Computed properties of Tl2NiSnTe4 (I-42m)

The starting structure is that of Tl2MnGeTe4 (I-42m), with Mn replaced by Ni and Ge replaced by Sn.

Method
Structure relaxed by PBEsol in the program GPAW. Relaxed separately: the machine-learned potential PET-OMat-S.

Computing times, on virtual CPUs of a shared server
Method | k-points | One run
PBEsol (GPAW) | 7×7×7 | 2.6 min on 8 CPUs
PET-OMat-S | n/a | under 1 s on 1 CPU
One run is the wall time to compute the 8-atom cell from scratch, at fixed geometry with those k-points, plus any analysis of its bands, orbitals and charges, which differs between methods.

The density of states is a broadened average over interpolated bands, and can be 20% or more from the value at the Fermi level itself. The spins were started parallel, and another order may lie lower.

Properties
Property | Method and value
Formation energy (eV/atom) | PBEsol gives −0.084, PET-OMat-S gives −0.148
Spin moment per atom (μB) | PBEsol gives 0.07
Volume per atom (Å³) | PBEsol gives 28.14, PET-OMat-S gives 32.45
Density of states at E_F (states/eV per atom) | PBEsol gives 0.81

It has no band gap in PBEsol, and the states at the Fermi level are mainly Ni d and Te p.

Stability
At 0 K, PET-OMat-S finds a vibration that is very soft or unstable.

Structure
The crystal is tetragonal, I-42m (No. 121), with a = 8.348 Å, c = 6.460 Å. Its sites are Ni 2b (0, 0, 1/2); Sn 2a (0, 0, 0); Te 8i (0.320, 0.320, 0.209); Tl 4c (0, 1/2, 0).